Relaxed structures from a DFT study of P on Pb's site in PbTiO3 (P4mm)

They can include metastable forms and reference structures, such as a clean host or a free molecule. Learned potentials proposed many of the starting structures, and made any amorphous part.

A periodic cell (O36PPb11Ti12, charge +1), relaxed in r2SCAN:
60
Lattice="7.6846 -3.8423 4.4826 3.8423 7.6846 -4.4826 -3.8423 7.6846 4.4826" pbc="T T T"
O 3.907 5.918 -3.062
Ti 5.89 5.641 -2.311
O 2.007 5.731 -0.661
O 1.996 1.997 -0.57
O 5.761 5.762 -0.572
O 1.913 9.617 -0.595
Pb 3.92 11.437 0.039
Pb -0.063 3.793 0.086
Pb 3.829 3.841 0.064
Pb 7.773 3.847 0.118
Pb -0.009 7.667 0.059
Pb 3.846 7.668 0.064
Pb 7.687 7.687 0.099
P 0.586 14.772 0.365
O 1.743 -0.062 1.435
O 1.933 7.673 1.639
O 0.006 9.566 1.639
O 3.834 9.635 1.632
O 5.766 -0.007 1.68
O 3.815 1.839 1.675
O 7.678 1.876 1.711
O -0.026 2.03 1.735
O 5.76 3.811 1.701
O 1.942 3.86 1.657
O 3.842 5.761 1.661
O 7.67 5.789 1.651
O 5.747 7.712 1.682
O 1.871 11.53 1.711
O 9.529 3.854 1.773
O -0.041 5.775 1.752
Ti 1.866 1.988 2.039
Ti 9.56 1.948 2.073
Ti 9.63 5.734 2.113
Ti 1.913 5.777 2.118
Ti 5.761 5.761 2.089
Ti 1.919 9.573 2.096
Ti 5.733 1.921 2.165
Ti 5.751 9.617 2.169
O 1.859 1.963 3.803
O 5.718 -1.827 3.942
O 5.743 1.919 3.932
O 1.936 5.779 3.873
O 5.804 5.779 3.858
O 1.912 9.527 3.856
O 5.692 9.561 3.912
O -2.227 6.079 3.962
Pb 7.625 7.521 4.465
Pb 0.152 7.735 4.517
Pb 3.816 3.888 4.573
Pb 3.861 7.682 4.563
O 3.816 1.979 6.136
O 1.872 3.87 6.149
O 5.754 3.859 6.116
O 5.857 7.695 6.133
O 5.698 0.084 6.226
O -0.005 5.812 6.21
O 3.858 5.789 6.2
Ti 5.697 1.989 6.566
Ti 1.962 5.768 6.679
Ti 5.764 5.785 6.652

A periodic cell (O36PPb11Ti12, charge -1), relaxed in r2SCAN:
60
Lattice="7.6846 -3.8423 4.4826 3.8423 7.6846 -4.4826 -3.8423 7.6846 4.4826" pbc="T T T"
O 3.833 5.662 -2.608
Ti 5.725 5.793 -2.256
O 1.909 9.661 -0.56
O 5.773 5.678 -0.492
O 1.901 5.75 -0.524
Pb 0.147 7.713 -0.084
Pb 3.874 3.864 0.142
Pb 3.85 7.693 0.085
Pb 7.719 7.656 0.089
Pb 3.786 11.53 0.105
Pb 7.797 3.838 0.157
Pb -0.105 3.865 0.185
Pb -0.063 11.548 0.168
O 1.928 3.836 1.648
O 1.95 7.699 1.642
O 5.744 7.708 1.621
O 3.83 9.621 1.642
O 5.789 -0.03 1.744
O 3.855 1.923 1.696
O 7.689 1.876 1.696
O 5.782 3.838 1.746
O 3.852 5.744 1.652
O -0.037 5.835 1.685
O 7.686 5.789 1.676
O -0.016 9.574 1.707
O 1.927 11.53 1.69
O -0.008 1.992 1.812
O 9.505 3.84 1.882
O 1.994 -0.009 1.964
Ti 1.861 5.765 2.055
Ti 5.785 5.799 2.103
Ti 9.65 5.792 2.149
Ti 1.899 9.621 2.13
Ti 5.731 9.613 2.114
Ti 1.86 1.871 2.166
Ti 5.776 1.914 2.168
Ti 9.649 1.96 2.189
O 1.895 5.747 3.825
P -3.055 7.524 3.797
O -2.081 8.957 3.829
O 5.731 -1.903 3.946
O 5.788 1.836 3.923
O 1.868 2.025 3.927
O 5.792 5.933 3.86
O 5.718 9.51 3.866
O 1.938 9.595 3.892
O -2.016 6.211 3.968
Pb 3.645 3.885 4.38
Pb 3.878 7.722 4.582
Pb 0.149 7.667 4.66
O 5.832 3.912 5.595
O 3.786 1.936 6.011
O 1.878 3.843 6.134
O 3.808 5.7 6.087
O 5.725 0.073 6.215
O 0.002 5.748 6.206
O 5.732 7.585 6.224
Ti 5.61 2.209 6.475
Ti 5.687 5.622 6.463
Ti 1.9 5.731 6.678

A periodic cell (O36PPb11Ti12, charge +3), relaxed in r2SCAN:
60
Lattice="7.6846 -3.8423 4.4826 3.8423 7.6846 -4.4826 -3.8423 7.6846 4.4826" pbc="T T T"
O 3.963 6.051 -3.197
Ti 5.944 5.666 -2.271
Ti 1.997 9.595 -2.322
O 2.075 5.751 -0.707
O 5.745 5.751 -0.53
O 1.905 9.649 -0.54
Pb 0.115 11.523 -0.113
Pb 0.178 7.593 -0.044
Pb -0.084 3.766 0.133
Pb 3.936 3.909 0.13
Pb 7.82 3.889 0.134
Pb 3.878 7.699 0.107
Pb 7.728 7.675 0.132
Pb 3.92 11.497 0.073
P 0.8 14.788 0.32
O 1.825 -0.013 1.396
O 1.966 7.679 1.639
O 0.014 9.577 1.642
O 5.785 0.02 1.661
O 3.826 1.844 1.719
O 7.694 1.889 1.738
O 1.99 3.828 1.684
O 0.016 5.764 1.671
O 3.877 5.75 1.664
O 7.647 5.82 1.74
O 3.841 9.683 1.651
O 1.844 11.589 1.692
O 5.757 3.835 1.771
O 9.518 3.893 1.809
O 5.72 7.705 1.785
O 0.032 2.039 1.895
Ti 9.585 1.968 2.025
Ti 1.935 5.773 2.111
Ti 5.79 5.796 2.137
Ti 1.915 9.605 2.06
Ti 5.739 1.932 2.219
Ti 1.911 2.012 2.201
Ti 5.754 9.658 2.186
O 1.932 9.562 3.829
O 1.911 5.806 3.866
O -2.12 6.138 3.922
O 5.655 9.616 3.93
O 5.684 -1.711 3.964
O 5.772 1.861 3.994
O 1.93 2.004 3.956
O 5.812 5.828 4.005
Pb 3.704 3.817 4.543
Pb 0.259 7.716 4.52
Pb 3.775 7.858 4.475
Ti 5.789 5.823 5.903
O 5.799 3.866 6.002
O 5.947 7.732 6.084
O 5.746 0.08 6.221
O 3.84 1.973 6.169
O 1.903 3.911 6.164
O 3.92 5.867 6.169
O 0.031 5.832 6.26
Ti 5.735 2.037 6.447
Ti 2.031 5.789 6.712
O 3.921 4.252 8.509

A periodic cell (O36PPb11Ti12, charge +2, atomic moments summing to 0.6 μB), relaxed in r2SCAN:
60
Lattice="7.6846 -3.8423 4.4826 3.8423 7.6846 -4.4826 -3.8423 7.6846 4.4826" pbc="T T T"
P 3.843 7.689 -3.297
O 3.845 6.067 -2.894
Ti 5.862 5.689 -2.421
O 1.905 5.733 -0.657
O 5.786 5.737 -0.659
O 1.906 9.64 -0.651
O 2.015 1.98 -0.537
Pb 7.651 3.839 -0.026
Pb 3.842 3.87 -0.001
Pb -0.039 7.682 0.077
Pb 7.658 7.75 0.053
Pb 3.905 11.502 0.057
Pb 3.858 7.713 0.163
O 1.607 0.005 1.619
O 5.81 0.014 1.649
O -0.002 1.624 1.597
O 5.718 3.822 1.613
O 9.918 3.846 1.605
O 0 9.588 1.646
O 3.821 1.827 1.688
O 7.708 2.009 1.673
O 1.829 3.831 1.681
O 3.812 5.741 1.654
O 7.692 5.667 1.678
O -0.011 5.781 1.652
O 1.922 7.688 1.67
O 5.758 7.666 1.676
O 3.835 9.622 1.678
O 1.845 11.547 1.681
Ti 9.531 1.835 2.067
Ti 5.76 1.917 2.091
Ti 2.001 2.012 2.07
Ti 5.724 5.732 2.097
Ti 1.891 5.777 2.105
Ti 9.517 5.852 2.074
Ti 1.905 9.593 2.109
Ti 5.783 9.621 2.201
O 1.929 1.935 3.829
O 5.715 -1.829 3.938
O 5.776 1.9 3.85
O 1.898 5.791 3.866
O 5.757 5.76 3.853
O 5.702 9.536 3.936
O 1.91 9.604 3.872
O -1.826 5.71 3.953
Pb 7.64 0.06 4.474
Pb 3.838 7.617 4.517
Pb 7.664 7.624 4.472
Pb 0.067 7.657 4.469
Pb 3.854 3.845 4.659
O 5.833 -0.006 6.178
O 3.852 1.886 6.209
O 5.772 3.84 6.21
O 1.905 3.863 6.21
O 3.874 5.8 6.21
O 0.004 5.856 6.185
O 5.856 7.695 6.173
Ti 5.764 1.953 6.697
Ti 5.777 5.732 6.691
Ti 1.975 5.776 6.684

A periodic cell (O36PPb11Ti12, charge +1), relaxed in r2SCAN:
60
Lattice="7.6846 -3.8423 4.4826 3.8423 7.6846 -4.4826 -3.8423 7.6846 4.4826" pbc="T T T"
P 3.842 7.684 -3.579
O 3.845 6.011 -2.895
Ti 5.82 5.725 -2.384
O 2.025 1.995 -0.568
O 1.927 5.738 -0.621
O 5.776 5.754 -0.622
O 1.93 9.631 -0.62
Pb 3.842 3.849 0.036
Pb 7.706 3.839 0.014
Pb -0.015 11.537 0.02
Pb -0.029 7.682 0.082
Pb 3.854 7.702 0.126
Pb 7.678 7.722 0.071
Pb 3.875 11.523 0.073
O 1.641 0.003 1.619
O 5.803 0.018 1.645
O -0.002 1.675 1.59
O 5.726 3.821 1.635
O 9.886 3.844 1.609
O -0.009 5.775 1.646
O 0.001 9.594 1.64
O 3.812 1.835 1.698
O 7.717 2.001 1.687
O 1.837 3.819 1.692
O 3.816 5.736 1.672
O 7.708 5.668 1.692
O 1.916 7.688 1.675
O 5.761 7.666 1.677
O 3.831 9.622 1.679
O 1.85 11.558 1.691
Ti 5.763 1.917 2.103
Ti 9.569 1.867 2.104
Ti 1.962 1.973 2.102
Ti 5.736 5.739 2.104
Ti 1.895 5.772 2.11
Ti 9.562 5.816 2.105
Ti 1.907 9.6 2.112
Ti 5.774 9.619 2.174
O 5.699 -1.817 3.912
O 1.917 1.921 3.861
O 5.769 1.899 3.86
O -1.815 5.693 3.922
O 1.893 5.785 3.871
O 5.755 5.76 3.86
O 5.686 9.527 3.909
O 1.908 9.605 3.875
Pb 7.659 -0.009 4.502
Pb 3.84 7.648 4.526
Pb 0.009 7.67 4.5
Pb 3.847 3.847 4.646
O 5.828 -0.018 6.177
O 3.852 1.887 6.194
O 5.777 3.842 6.187
O 1.9 3.866 6.197
O 3.868 5.802 6.191
O -0.014 5.856 6.185
O 5.845 7.708 6.169
Ti 5.768 1.943 6.669
Ti 5.778 5.743 6.662
Ti 1.958 5.781 6.659

A periodic cell (O69PPb22Ti23, charge +1), relaxed in r2SCAN:
115
Lattice="-11.5269 3.8423 0 0 -11.5269 4.4826 -3.8423 7.6846 8.9651" pbc="T T T"
P -10.935 3.251 0.372
O -11.451 2.085 1.427
O -9.776 3.763 1.436
O -3.847 -1.956 1.695
O -9.652 -0.007 1.719
O -5.768 0.002 1.676
O -3.832 1.935 1.697
O -7.678 1.957 1.724
O -1.989 0.004 1.793
Ti -5.768 -1.924 2.14
Ti -1.967 -1.891 2.072
Ti -9.614 -1.962 2.151
Ti -9.47 1.783 2.179
Ti -5.706 1.921 2.151
Ti -1.874 1.889 2.159
O -1.857 -1.957 3.825
O -9.599 5.704 3.833
O -5.79 -5.774 3.897
O -1.914 -5.751 3.891
O -9.553 -5.705 3.93
O -9.603 -1.948 3.901
O -5.771 -1.917 3.896
O -9.607 1.919 3.913
O -5.723 1.918 3.91
O -1.913 1.943 3.931
Pb -7.522 -7.613 4.518
Pb -3.786 -7.681 4.603
Pb -11.57 -3.909 4.598
Pb -3.831 -3.857 4.608
Pb -7.689 -3.834 4.581
Pb -11.547 -0.037 4.612
Pb -7.668 -0.022 4.627
Pb -3.819 -0.001 4.579
Pb -11.53 3.842 4.587
Pb -3.85 3.835 4.586
Pb -7.676 3.868 4.607
O -7.701 -5.851 6.147
O -5.745 -7.688 6.168
O -1.945 -7.667 6.193
O -3.843 -5.739 6.21
O -5.793 -3.853 6.177
O -1.911 -3.853 6.184
O -9.563 -3.835 6.195
O -11.528 -1.936 6.209
O -7.685 -1.9 6.184
O -3.836 -1.937 6.157
O -9.608 -0.001 6.186
O -5.747 0.001 6.168
O -11.527 1.917 6.172
O -7.683 1.923 6.183
O -3.837 1.93 6.172
O -13.443 3.84 6.164
O -9.616 3.849 6.187
O -5.759 3.849 6.174
O -11.532 5.78 6.161
O -7.7 5.765 6.182
O -11.53 -5.678 6.261
O -13.468 7.737 6.263
Ti -5.768 -5.765 6.635
Ti -9.64 -5.709 6.56
Ti -9.616 -1.907 6.648
Ti -5.763 -1.925 6.615
Ti -1.916 -1.929 6.626
Ti -9.611 1.92 6.628
Ti -5.765 1.919 6.607
Ti -13.448 5.758 6.622
Ti -9.613 5.768 6.63
Ti -1.922 -5.776 6.68
Ti -5.777 5.778 6.654
O -5.788 -5.765 8.39
O -13.447 -1.928 8.449
O -9.618 -1.911 8.407
O -5.755 -1.924 8.373
O -13.449 1.919 8.381
O -9.621 1.921 8.389
O -5.739 1.941 8.375
O -13.441 5.742 8.379
O -5.83 5.71 8.399
O -9.656 5.803 8.393
O -13.754 9.914 8.465
Pb -3.908 3.683 8.982
Pb -11.415 7.598 9.044
Pb -11.546 -3.845 9.086
Pb -7.688 -3.831 9.08
Pb -3.888 -3.814 9.074
Pb -11.525 0.013 9.08
Pb -7.678 -0.016 9.092
Pb -3.853 -0.049 9.073
Pb -11.543 3.808 9.069
Pb -7.693 3.834 9.055
Pb -7.568 7.732 9.06
O -3.853 -5.744 10.633
O -9.626 -3.84 10.649
O -13.469 0.006 10.629
O -3.836 1.894 10.632
O -5.676 3.854 10.61
O -11.538 5.788 10.639
O -5.793 -3.833 10.672
O -7.689 -1.921 10.655
O -3.85 -1.903 10.676
O -9.6 0.007 10.663
O -5.773 0.002 10.657
O -11.533 1.902 10.66
O -7.678 1.958 10.657
O -13.437 3.827 10.664
O -9.635 3.846 10.654
O -11.574 -1.892 10.755
Ti -13.51 -1.862 11.07
Ti -9.606 -1.92 11.111
Ti -9.607 1.93 11.098
Ti -5.763 1.921 11.102
Ti -5.759 -1.926 11.155
Ti -13.462 1.923 11.151
O -9.588 -1.933 12.869
O -5.833 -1.85 12.902

A periodic cell (O69PPb22Ti23, charge +3), relaxed in r2SCAN:
115
Lattice="-11.5269 3.8423 0 0 -11.5269 4.4826 -3.8423 7.6846 8.9651" pbc="T T T"
P -10.745 3.216 0.306
O -11.419 2.168 1.292
O -9.696 3.797 1.352
O -3.825 -1.973 1.707
O -9.67 0.004 1.694
O -5.729 0.004 1.665
O -7.653 1.937 1.709
O -3.81 1.965 1.691
O -1.997 0.021 1.798
Ti -1.954 -1.878 2.04
Ti -9.608 -1.978 2.091
Ti -5.747 -1.913 2.128
Ti -5.67 1.909 2.14
Ti -9.436 1.772 2.162
Ti -1.85 1.883 2.186
O -5.787 -5.773 3.84
O -9.606 -1.963 3.843
O -1.797 -1.957 3.791
O -1.852 -5.792 3.86
O -5.789 -1.958 3.887
O -9.622 1.922 3.889
O -5.693 1.918 3.902
O -9.534 5.725 3.93
O -1.934 1.933 3.957
Pb -7.418 -7.662 4.444
Pb -7.64 -3.801 4.533
Pb -3.848 3.802 4.548
Pb -3.752 -7.691 4.552
Pb -11.616 -3.919 4.604
Pb -3.803 -3.875 4.574
Pb -11.53 -0.046 4.565
Pb -7.663 -0.026 4.579
Pb -3.792 0.001 4.557
Pb -11.527 3.823 4.582
Pb -7.65 3.866 4.586
O -5.76 -7.695 6.117
O -7.73 -5.857 6.079
O -5.795 -3.866 6.089
O -7.678 -1.932 6.094
O -5.736 -0.015 6.137
O -7.676 1.906 6.15
O -3.824 1.914 6.15
O -11.517 5.76 6.148
O -1.909 -7.67 6.16
O -3.829 -5.732 6.2
O -9.541 -3.873 6.169
O -1.88 -3.842 6.194
O -11.517 -1.962 6.167
O -3.796 -1.969 6.152
O -9.602 -0.015 6.159
O -11.538 1.914 6.179
O -13.437 3.802 6.166
O -9.6 3.835 6.18
O -5.752 3.848 6.152
O -7.674 5.759 6.168
O -13.445 7.733 6.22
O -11.49 -5.682 6.368
Ti -5.76 1.925 6.55
Ti -5.781 -5.78 6.562
Ti -9.606 -1.926 6.585
Ti -5.752 -1.931 6.552
Ti -1.896 -1.937 6.617
Ti -9.592 1.914 6.608
Ti -13.429 5.779 6.583
Ti -9.584 5.767 6.583
Ti -1.916 -5.781 6.667
Ti -9.612 -5.699 6.663
Ti -5.771 5.778 6.654
O -5.798 -5.755 8.32
O -5.771 -1.945 8.308
O -5.721 1.941 8.328
O -13.419 5.761 8.341
O -13.432 -1.958 8.44
O -9.602 -1.919 8.351
O -9.598 1.914 8.371
O -5.843 5.704 8.397
O -9.649 5.797 8.358
O -13.675 9.926 8.387
O -13.426 1.94 8.464
Pb -3.982 0.076 8.938
Pb -3.879 3.711 8.932
Pb -4.028 -3.935 8.963
Pb -7.683 -3.822 9.047
Pb -11.37 -0.092 8.976
Pb -7.663 -0.005 9.043
Pb -7.649 3.847 9.022
Pb -11.395 3.961 8.962
Pb -11.388 7.627 9.009
Pb -7.518 7.76 9.034
Pb -11.537 -3.866 9.063
Ti -13.461 1.927 10.355
O -3.827 -1.88 10.541
O -13.463 -0.005 10.492
O -3.85 -5.763 10.587
O -9.607 -3.836 10.639
O -5.785 -3.84 10.62
O -7.67 -1.918 10.613
O -9.574 0.001 10.608
O -5.761 0.013 10.573
O -11.546 1.873 10.632
O -3.822 1.879 10.554
O -7.658 1.976 10.641
O -13.398 3.808 10.631
O -9.639 3.857 10.612
O -5.619 3.866 10.588
O -11.517 5.811 10.595
O -11.544 -1.887 10.681
Ti -13.494 -1.843 10.935
Ti -9.61 1.939 11.038
Ti -9.572 -1.929 11.074
Ti -5.732 -1.92 11.093
Ti -5.745 1.935 11.065
O -9.58 -1.906 12.839
O -5.884 -1.748 12.827
O -3.8 -3.493 12.97

A periodic cell (O69PPb22Ti23, charge +2, atomic moments summing to 0.6 μB), relaxed in r2SCAN:
115
Lattice="-11.5269 3.8423 0 0 -11.5269 4.4826 -3.8423 7.6846 8.9651" pbc="T T T"
P -11.521 3.85 1.222
O -1.61 0.011 1.643
O -11.524 2.223 1.621
O -9.906 3.846 1.642
O -3.831 -1.803 1.717
O -9.688 0.016 1.711
O -5.815 0.034 1.668
O -3.816 1.828 1.722
O -7.699 2.026 1.714
Ti -9.625 -1.954 2.136
Ti -2.004 -2 2.105
Ti -5.796 -1.883 2.134
Ti -9.524 1.84 2.109
Ti -1.993 2.015 2.125
Ti -5.758 1.933 2.153
O -5.764 -5.786 3.908
O -1.88 -5.806 3.9
O -9.635 -1.964 3.897
O -5.795 -1.909 3.893
O -1.924 -1.924 3.855
O -9.603 1.915 3.858
O -5.764 1.922 3.906
O -1.918 1.935 3.873
O -9.585 5.76 3.872
O -1.991 -9.543 3.981
O -9.52 -5.701 3.986
Pb -7.621 -7.679 4.489
Pb -3.839 -7.649 4.534
Pb -11.507 -3.789 4.508
Pb -7.645 -3.806 4.556
Pb -3.829 -3.826 4.604
Pb -11.511 0.028 4.598
Pb -7.677 0.015 4.626
Pb -3.845 0.011 4.615
Pb -7.656 3.868 4.631
Pb -3.838 3.879 4.647
Pb -11.518 3.855 4.676
O -5.702 -7.702 6.148
O -11.518 -6.051 6.116
O -1.829 -7.693 6.197
O -7.678 -5.872 6.202
O -3.802 -5.779 6.167
O -9.674 -3.858 6.207
O -5.768 -3.872 6.168
O -1.912 -3.831 6.168
O -11.511 -1.898 6.16
O -7.699 -1.949 6.184
O -3.847 -1.931 6.172
O -9.596 0.011 6.204
O -5.773 -0.007 6.195
O -11.521 1.932 6.195
O -7.683 1.929 6.206
O -3.84 1.923 6.201
O -13.448 3.844 6.19
O -9.601 3.846 6.203
O -5.755 3.846 6.216
O -11.523 5.761 6.206
O -7.676 5.763 6.212
O -13.437 7.687 6.217
O -3.835 5.75 6.26
Ti -5.71 -5.781 6.633
Ti -9.502 -5.682 6.607
Ti -1.888 -5.725 6.635
Ti -5.765 -1.934 6.638
Ti -1.926 -1.918 6.645
Ti -5.762 1.923 6.65
Ti -9.592 5.773 6.645
Ti -9.61 -1.892 6.658
Ti -9.6 1.928 6.664
Ti -13.452 5.771 6.651
Ti -5.748 5.771 6.734
O -5.721 -5.774 8.383
O -13.428 -1.889 8.388
O -9.61 -1.902 8.414
O -5.753 -1.944 8.392
O -13.454 1.913 8.399
O -9.589 1.949 8.425
O -5.748 1.95 8.413
O -13.467 5.788 8.414
O -9.582 5.806 8.412
O -5.837 5.704 8.477
O -13.365 9.542 8.472
Pb -7.714 3.812 9.033
Pb -3.85 3.775 8.974
Pb -11.518 7.657 9.01
Pb -7.73 7.694 8.975
Pb -11.537 -3.82 9.109
Pb -7.647 -3.843 9.116
Pb -3.845 -0.066 9.09
Pb -11.548 0 9.121
Pb -7.666 -0.033 9.104
Pb -11.555 3.808 9.1
Pb -3.833 -3.851 9.168
O -3.842 1.897 10.633
O -5.775 -3.851 10.728
O -9.6 -3.843 10.684
O -11.522 -1.917 10.691
O -7.678 -1.927 10.684
O -3.837 -1.908 10.735
O -13.419 0 10.737
O -9.585 0.014 10.689
O -5.765 -0.015 10.689
O -11.517 1.942 10.694
O -7.662 1.956 10.676
O -13.446 3.829 10.685
O -9.587 3.881 10.674
O -5.674 3.862 10.681
O -11.551 5.789 10.663
Ti -9.6 -1.917 11.108
Ti -9.597 1.94 11.107
Ti -5.747 1.889 11.103
Ti -13.45 -1.911 11.212
Ti -5.747 -1.948 11.206
Ti -13.453 1.899 11.21
O -9.598 -1.917 12.877

A periodic cell (O36PPb11Ti12, charge +1), relaxed in r2SCAN:
60
Lattice="7.6846 -3.8423 4.4826 3.8423 7.6846 -4.4826 -3.8423 7.6846 4.4826" pbc="T T T"
O 3.846 5.695 -2.661
Ti 5.72 5.817 -2.315
O 1.313 1.731 -0.723
O 1.905 5.813 -0.6
O 1.976 9.626 -0.574
O 5.731 5.77 -0.544
Pb 0.014 4.117 0.005
Pb 7.694 3.838 0.104
Pb 3.869 3.96 0.108
Pb 0.052 7.71 0.133
Pb 7.625 7.693 0.109
Pb 3.775 11.503 0.122
Pb 0.014 11.665 0.142
Pb 3.811 7.695 0.172
O 0.004 1.752 1.35
O 7.67 1.928 1.635
O 5.747 -0.015 1.673
O 3.814 1.98 1.654
O 1.825 3.844 1.724
O 5.781 3.886 1.675
O 0.002 5.83 1.708
O 7.701 5.822 1.715
O 5.75 7.673 1.715
O 1.927 11.521 1.722
O 2.026 0 1.775
O 9.518 3.881 1.771
O 3.825 5.732 1.787
O 1.927 7.692 1.782
O -0.051 9.593 1.808
O 3.842 9.603 1.767
Ti 1.972 1.902 2.133
Ti 5.773 1.917 2.062
Ti 9.655 2.014 2.102
Ti 1.893 5.756 2.239
Ti 5.776 5.773 2.211
Ti 9.565 5.767 2.158
Ti 1.9 9.636 2.216
Ti 5.774 9.615 2.195
O 6.376 -2.102 3.748
O 5.774 1.922 3.826
O 1.923 1.865 3.885
O -1.838 5.691 3.926
O 5.734 9.568 3.945
O 1.817 5.754 4.009
O 5.841 5.767 3.98
O 1.941 9.69 3.979
P 7.679 -2.923 4.386
Pb 3.876 3.71 4.497
Pb 3.877 7.787 4.496
Pb -0.056 7.611 4.597
O 3.836 5.746 5.86
O 1.975 3.804 6.128
O 5.717 3.817 6.1
O 5.863 -0.016 6.153
O 3.854 1.832 6.156
O 0.057 5.719 6.231
O 5.704 7.667 6.177
Ti 1.993 5.711 6.387
Ti 5.693 5.752 6.404
Ti 5.758 1.905 6.66

A periodic cell (O36PPb11Ti12, charge +3), relaxed in r2SCAN:
60
Lattice="7.6846 -3.8423 4.4826 3.8423 7.6846 -4.4826 -3.8423 7.6846 4.4826" pbc="T T T"
P 3.813 7.672 -2.778
O 3.814 6.069 -2.741
Ti 5.898 5.634 -2.501
O 1.804 5.731 -0.668
O 5.817 5.722 -0.735
O 1.808 9.63 -0.689
O 1.956 1.954 -0.474
Pb 7.604 3.827 -0.086
Pb 3.845 3.891 -0.077
Pb 3.854 7.719 0.187
O 1.56 -0.014 1.581
O 5.812 -0.009 1.647
O 3.829 1.802 1.62
O 7.67 2.013 1.632
O 1.841 3.843 1.633
O 5.68 3.819 1.563
O 9.907 3.83 1.591
O 7.646 5.665 1.625
O 3.8 5.768 1.552
O 1.927 7.678 1.601
O 5.725 7.665 1.608
O 3.829 9.578 1.615
O -0.03 1.59 1.735
O -0.037 5.779 1.686
O -0.03 9.567 1.684
O 1.852 11.502 1.656
Ti 5.742 1.907 2.048
Ti 2.032 2.035 1.975
Ti 5.708 5.708 2.05
Ti 9.447 5.881 2.036
Ti 9.459 1.786 2.056
Ti 1.871 5.763 2.058
Ti 1.878 9.571 2.086
Ti 5.786 9.613 2.215
Ti -1.944 9.54 2.267
O 1.968 1.933 3.743
O 5.77 1.901 3.81
O 1.926 5.78 3.819
O 5.734 5.752 3.806
O 1.922 9.571 3.847
O 5.719 -1.848 3.963
O -1.877 5.696 4.013
O 5.702 9.507 3.95
Pb 7.565 0.117 4.446
Pb 0.132 7.625 4.426
Pb 3.769 0.084 4.476
Pb 0.1 3.769 4.502
Pb 7.619 7.53 4.462
Pb 3.825 7.574 4.492
Pb 7.608 3.835 4.551
Pb 3.853 3.826 4.664
O 0.026 5.837 6.144
O 5.806 0.007 6.194
O 3.833 1.867 6.224
O 1.885 3.838 6.212
O 3.859 5.771 6.226
O 5.809 7.659 6.204
O 5.743 3.822 6.258
Ti 5.731 1.95 6.749
Ti 1.975 5.757 6.702

A periodic cell (O36PPb11Ti12, charge +3), relaxed in r2SCAN:
60
Lattice="7.6846 -3.8423 4.4826 3.8423 7.6846 -4.4826 -3.8423 7.6846 4.4826" pbc="T T T"
P 3.485 8.394 -3.645
O 3.794 5.478 -2.67
Ti 5.733 5.671 -2.538
O 5.76 5.975 -0.781
O 1.802 5.695 -0.628
O 1.948 2.089 -0.475
O 1.829 9.648 -0.406
Pb 3.858 3.934 -0.096
Pb 7.576 3.749 -0.015
Pb 3.891 7.692 0.048
Pb 7.525 7.757 -0.035
Pb 3.873 11.518 0.096
Pb -0.051 7.705 0.153
O 1.036 0.107 1.074
O 5.678 3.818 1.536
O 3.839 1.725 1.597
O -0.204 2.063 1.627
O 7.72 2.063 1.618
O 9.998 3.897 1.638
O 3.822 5.784 1.638
O 5.827 7.651 1.647
O 1.934 3.835 1.688
O 7.688 5.601 1.703
O -0.045 5.721 1.736
O 1.855 7.669 1.74
O 3.884 9.54 1.686
O 5.922 -0.092 1.808
Ti 2.022 1.999 1.84
O -0.025 9.672 1.799
O 2.035 11.511 1.77
Ti 5.795 1.877 2.026
Ti 9.612 1.806 2.08
Ti 5.723 5.704 2.096
Ti 1.928 5.772 2.129
Ti 1.959 9.56 2.122
Ti 5.788 9.563 2.213
Ti -1.973 5.806 2.316
Ti 9.382 5.98 2.334
Ti -1.882 9.578 2.268
O 1.944 1.627 3.586
O 5.792 1.989 3.785
O 5.722 5.67 3.846
O 6.743 -2.745 3.949
O 1.943 5.764 3.896
O 2.014 9.583 3.904
O 5.737 9.516 3.957
O -1.873 5.693 4.07
Pb 7.645 0.269 4.485
Pb 3.954 3.749 4.514
Pb 0.208 7.516 4.481
Pb 3.872 7.618 4.505
Pb 7.587 7.68 4.59
O 3.863 5.655 6.041
O 1.86 3.838 6.136
O 3.824 1.956 6.172
O 0.031 5.873 6.189
O 5.6 7.624 6.189
O 5.624 0.056 6.338
O 5.779 3.839 6.273
Ti 2.165 5.593 6.646

A periodic cell (O36PPb11Ti12, charge +3), relaxed in r2SCAN:
60
Lattice="7.6846 -3.8423 4.4826 3.8423 7.6846 -4.4826 -3.8423 7.6846 4.4826" pbc="T T T"
P 3.829 7.711 -2.878
O 3.83 6.159 -2.559
Ti 5.914 5.68 -2.515
O 3.829 9.263 -2.549
O 1.762 5.808 -0.693
O 5.88 5.816 -0.747
O 1.766 9.601 -0.661
O 1.944 2.046 -0.466
Pb 3.832 3.928 -0.057
Pb 7.619 3.892 -0.108
Pb -0.054 7.683 0.105
Pb 3.864 7.745 0.232
O 1.542 0.027 1.347
O 9.959 3.871 1.339
O 5.838 0.031 1.615
O 3.846 1.821 1.599
O 7.686 2.066 1.591
O 5.685 3.857 1.555
O 7.671 5.658 1.62
O 3.811 5.789 1.619
O 1.863 3.862 1.669
O -0.029 5.782 1.735
O 1.917 7.701 1.694
O 5.765 7.683 1.664
O -0.018 9.613 1.724
O 3.845 9.616 1.694
O 1.871 11.544 1.709
Ti 9.469 1.832 2.029
Ti 5.767 1.943 2.027
Ti 2.054 2.057 1.983
Ti 5.732 5.739 2.078
Ti 1.882 5.781 2.115
Ti 9.463 5.89 2.063
Ti 1.893 9.602 2.134
Ti 5.818 9.629 2.239
Ti -1.939 5.799 2.311
Ti -1.931 9.575 2.281
O 2.042 1.923 3.748
O 5.808 1.922 3.792
O 5.784 5.763 3.836
O 5.748 -1.768 3.926
O 1.943 5.776 3.874
O 1.911 9.618 3.894
O 5.764 9.505 3.973
O -1.888 5.664 4.053
Pb 0.15 7.664 4.412
Pb 3.776 0.097 4.486
Pb 7.59 0.171 4.45
Pb 0.134 3.789 4.535
Pb 7.634 7.539 4.468
Pb 3.859 7.604 4.496
Pb 3.877 3.823 4.686
O 0.045 5.872 6.123
O 5.816 0.006 6.229
O 3.865 1.892 6.241
O 1.911 3.861 6.224
O 3.886 5.808 6.211
O 5.82 7.709 6.215
O 5.761 3.842 6.32
Ti 2.002 5.797 6.67
